Relaxed structures: TiF

Sheets with different numbers of (0001) layers were taken from layered TiF, stacked as in the bulk. Each sheet stands free in vacuum, and its atoms and in-plane lattice relaxed.

TiF (R-3m), relaxed in r2SCAN+D3(BJ):
{"group": "R-3m", "cell": {"a": 2.945, "c": 20.578}, "sites": [["F", "6c", 0, 0, 0.3889], ["Ti", "6c", 0, 0, 0.2185]]}

TiF (R-3m), relaxed in rVV10:
{"group": "R-3m", "cell": {"a": 2.987, "c": 20.8}, "sites": [["F", "6c", 0, 0, 0.3889], ["Ti", "6c", 0, 0, 0.2185]]}

A sheet of TiF (R-3m), 1 layer, relaxed in r2SCAN+D3(BJ):
4
Lattice="2.9403 0 0 -1.4702 2.5464 0 0 0 17.6206" pbc="T T F"
F 0 1.698 6.513
Ti 1.47 0.849 7.74
Ti 0 0 9.881
F 0 1.698 11.108

A sheet of TiF (R-3m), 1 layer, relaxed in rVV10:
4
Lattice="2.9804 0 0 -1.4902 2.5811 0 0 0 17.6206" pbc="T T F"
F 0 1.721 6.491
Ti 1.49 0.86 7.73
Ti 0 0 9.89
F 0 1.721 11.13

A sheet of TiF (R-3m), 2 layers, relaxed in r2SCAN+D3(BJ):
8
Lattice="2.9424 0 0 -1.4712 2.5482 0 0 0 24.5548" pbc="T T F"
F 0 1.699 6.541
Ti 1.471 0.849 7.768
Ti 0 0 9.906
F 0 1.699 11.126
F 0 0 13.429
Ti 0 1.699 14.648
Ti 1.471 0.849 16.787
F 0 0 18.014

A sheet of TiF (R-3m), 2 layers, relaxed in rVV10:
8
Lattice="2.9832 0 0 -1.4916 2.5836 0 0 0 24.5548" pbc="T T F"
F 0 1.722 6.484
Ti 1.492 0.861 7.722
Ti 0 0 9.881
F 0 1.722 11.114
F 0 0 13.44
Ti 0 1.722 14.673
Ti 1.492 0.861 16.833
F 0 0 18.071

A sheet of TiF (R-3m), 4 layers, relaxed in r2SCAN+D3(BJ):
16
Lattice="2.9435 0 0 -1.4718 2.5492 0 0 0 38.4233" pbc="T T F"
F 0 1.699 6.612
Ti 1.472 0.85 7.838
Ti 0 0 9.976
F 0 1.699 11.195
F 0 0 13.491
Ti 0 1.699 14.71
Ti 1.472 0.85 16.845
F 0 0 18.064
F 1.472 0.85 20.359
Ti 0 0 21.578
Ti 0 1.699 23.714
F 1.472 0.85 24.932
F 0 1.699 27.228
Ti 1.472 0.85 28.447
Ti 0 0 30.585
F 0 1.699 31.811

A sheet of TiF (R-3m), 4 layers, relaxed in rVV10:
16
Lattice="2.9851 0 0 -1.4926 2.5852 0 0 0 38.4233" pbc="T T F"
F 0 1.723 6.484
Ti 1.493 0.862 7.721
Ti 0 0 9.88
F 0 1.723 11.112
F 0 0 13.431
Ti 0 1.723 14.663
Ti 1.493 0.862 16.822
F 0 0 18.054
F 1.493 0.862 20.369
Ti 0 0 21.601
Ti 0 1.723 23.76
F 1.493 0.862 24.992
F 0 1.723 27.311
Ti 1.493 0.862 28.543
Ti 0 0 30.702
F 0 1.723 31.939
